Relaxed structures: YAgSSe

Films of YAgSSe were cut with (001) or (100) faces. Each has the bulk's composition, and bare surfaces. Indices refer to the conventional cell of the ordered crystal (P21). On the tetragonal axes of the simpler crystal in which S and Se aren't told apart, (001) is of the type {100} and (100) is of the type {001}. The in-plane lattice was held at the bulk's, and all atoms relaxed.

YAgSSe (P21), relaxed in optPBE-vdW (VASP):
{"group": "P2_1", "cell": {"a": 4.212, "b": 6.697, "c": 6.699, "beta": 91.12}, "sites": [["Ag", "2a", 0.0012, 0.0009, 0.2508], ["S", "2a", 0.2684, 0.7954, 0.5488], ["Se", "2a", 0.2865, 0.1982, 0.9502], ["Y", "2a", 0.2169, 0.4931, 0.2656]]}

The (001) surface of YAgSSe (P21), 13.0 Å film, relaxed in HSE06 (our DFT code):
16
Lattice="4.1856 0 0 0 6.6654 0 0 0 25.4195" pbc="T T F"
Se 3.107 4.427 6.203
Ag 3.173 6.519 7.56
Y 1.011 3.548 7.818
S 3.091 1.91 8.878
S 0.984 5.324 9.772
Y 3.109 0.03 10.916
Ag 4.144 3.373 11.04
Se 1.013 1.365 12.36
Se 2.88 4.697 13.06
Ag 3.934 0.04 14.38
Y 0.784 3.363 14.503
S 2.909 1.992 15.647
S 0.802 5.243 16.541
Y 2.882 0.216 17.601
Ag 0.72 3.186 17.86
Se 0.786 1.094 19.216

The (001) surface of YAgSSe (P21), 13.0 Å film, relaxed in PBEsol (our DFT code):
16
Lattice="4.1763 0 0 0 6.5242 0 0 0 25.4195" pbc="T T F"
Se 3.118 4.374 6.274
Ag 3.224 6.294 7.822
Y 1.021 3.487 7.876
S 3.096 1.9 8.962
S 1.02 5.215 9.826
Y 3.155 0.043 10.973
Ag 4.121 3.283 11.037
Se 1.049 1.339 12.401
Se 2.835 4.601 13.018
Ag 3.94 0.021 14.382
Y 0.73 3.305 14.446
S 2.865 1.953 15.593
S 0.788 5.162 16.457
Y 2.864 0.224 17.544
Ag 0.66 3.032 17.598
Se 0.766 1.112 19.146

The (001) surface of YAgSSe (P21), 13.0 Å film, relaxed in r2SCAN (our DFT code):
16
Lattice="4.1845 0 0 0 6.6647 0 0 0 25.4195" pbc="T T F"
Se 3.102 4.451 6.2
Ag 3.172 6.493 7.627
Y 1.006 3.55 7.809
S 3.084 1.916 8.889
S 0.985 5.321 9.77
Y 3.107 0.033 10.925
Ag 4.134 3.364 11.021
Se 1.011 1.366 12.367
Se 2.881 4.699 13.053
Ag 3.943 0.031 14.399
Y 0.785 3.365 14.494
S 2.907 1.989 15.649
S 0.807 5.248 16.53
Y 2.886 0.218 17.611
Ag 0.72 3.161 17.793
Se 0.79 1.119 19.22

The (001) surface of YAgSSe (P21), 13.0 Å film, relaxed in optPBE-vdW (VASP):
16
Lattice="4.2116 0 0 0 6.6974 0 0 0 25.4195" pbc="T T F"
Se 3.118 4.432 6.132
Ag 3.177 6.544 7.507
Y 1.008 3.566 7.786
S 3.099 1.917 8.848
S 1.019 5.353 9.744
Y 3.162 0.037 10.89
Ag 0 3.404 11.042
Se 1.051 1.371 12.362
Se 2.866 4.72 13.058
Ag 3.917 0.055 14.377
Y 0.755 3.386 14.53
S 2.898 2.004 15.675
S 0.818 5.265 16.571
Y 2.909 0.217 17.633
Ag 0.74 3.196 17.913
Se 0.799 1.083 19.287

The (100) surface of YAgSSe (P21), 12.5 Å film, relaxed in HSE06 (our DFT code):
24
Lattice="6.6654 0 0 0 6.6682 0 0 0 23.7729" pbc="T T F"
Se 4.757 0.111 6.402
S 1.839 3.026 6.629
Y 6.637 4.835 7.185
Ag 6.642 1.53 7.652
Ag 3.33 4.906 7.651
Y 3.302 1.623 8.419
S 5.254 3.484 8.904
Se 1.373 6.266 8.996
Se 4.673 0.149 10.66
S 1.965 2.851 10.733
Y 6.632 4.723 11.105
Ag 0.007 1.475 11.891
Ag 3.339 4.811 11.881
Y 3.299 1.563 12.668
S 5.298 3.435 13.04
Se 1.34 6.137 13.113
Se 4.706 0.02 14.777
S 1.922 2.802 14.869
Y 6.634 4.663 15.354
Ag 6.663 1.38 16.122
Ag 3.309 4.756 16.121
Y 3.304 1.451 16.587
S 5.171 3.26 17.144
Se 1.424 6.175 17.37

The (100) surface of YAgSSe (P21), 12.5 Å film, relaxed in PBEsol (our DFT code):
24
Lattice="6.5242 0 0 0 6.5239 0 0 0 23.7729" pbc="T T F"
Se 4.65 0.121 6.39
S 1.804 2.963 6.598
Y 6.499 4.746 7.23
Ag 6.5 1.518 7.696
Ag 3.259 4.796 7.693
Y 3.235 1.588 8.382
S 5.133 3.407 8.949
Se 1.356 6.15 9.053
Se 4.587 0.132 10.624
S 1.911 2.801 10.695
Y 6.489 4.623 11.152
Ag 0.004 1.454 11.893
Ag 3.266 4.696 11.88
Y 3.227 1.527 12.621
S 5.173 3.349 13.078
Se 1.325 6.018 13.149
Se 4.618 0 14.72
S 1.871 2.743 14.824
Y 6.497 4.562 15.391
Ag 6.521 1.354 16.08
Ag 3.238 4.632 16.077
Y 3.237 1.404 16.543
S 5.066 3.186 17.175
Se 1.388 6.029 17.382

The (100) surface of YAgSSe (P21), 12.5 Å film, relaxed in r2SCAN (our DFT code):
24
Lattice="6.6647 0 0 0 6.6662 0 0 0 23.7729" pbc="T T F"
Se 4.751 0.113 6.405
S 1.841 3.019 6.625
Y 6.635 4.833 7.176
Ag 6.638 1.534 7.664
Ag 3.333 4.895 7.662
Y 3.302 1.617 8.418
S 5.254 3.482 8.908
Se 1.372 6.261 8.995
Se 4.674 0.147 10.662
S 1.964 2.852 10.727
Y 6.63 4.722 11.105
Ag 0.009 1.483 11.891
Ag 3.341 4.801 11.881
Y 3.298 1.562 12.668
S 5.296 3.432 13.045
Se 1.342 6.137 13.111
Se 4.704 0.023 14.778
S 1.922 2.802 14.865
Y 6.634 4.667 15.355
Ag 0 1.389 16.11
Ag 3.306 4.75 16.109
Y 3.303 1.452 16.597
S 5.174 3.265 17.147
Se 1.419 6.171 17.368

The (100) surface of YAgSSe (P21), 12.5 Å film, relaxed in optPBE-vdW (VASP):
24
Lattice="6.6974 0 0 0 6.6992 0 0 0 23.7729" pbc="T T F"
Se 4.779 0.114 6.321
S 1.847 3.041 6.555
Y 6.668 4.857 7.171
Ag 6.671 1.537 7.622
Ag 3.346 4.933 7.617
Y 3.318 1.634 8.359
S 5.278 3.498 8.911
Se 1.384 6.298 9.004
Se 4.7 0.148 10.624
S 1.972 2.868 10.692
Y 6.661 4.739 11.129
Ag 0.007 1.484 11.895
Ag 3.356 4.831 11.878
Y 3.313 1.576 12.644
S 5.321 3.447 13.081
Se 1.351 6.167 13.149
Se 4.732 0.018 14.769
S 1.929 2.817 14.862
Y 6.667 4.681 15.414
Ag 6.695 1.382 16.156
Ag 3.322 4.779 16.151
Y 3.319 1.458 16.602
S 5.196 3.274 17.218
Se 1.431 6.202 17.452
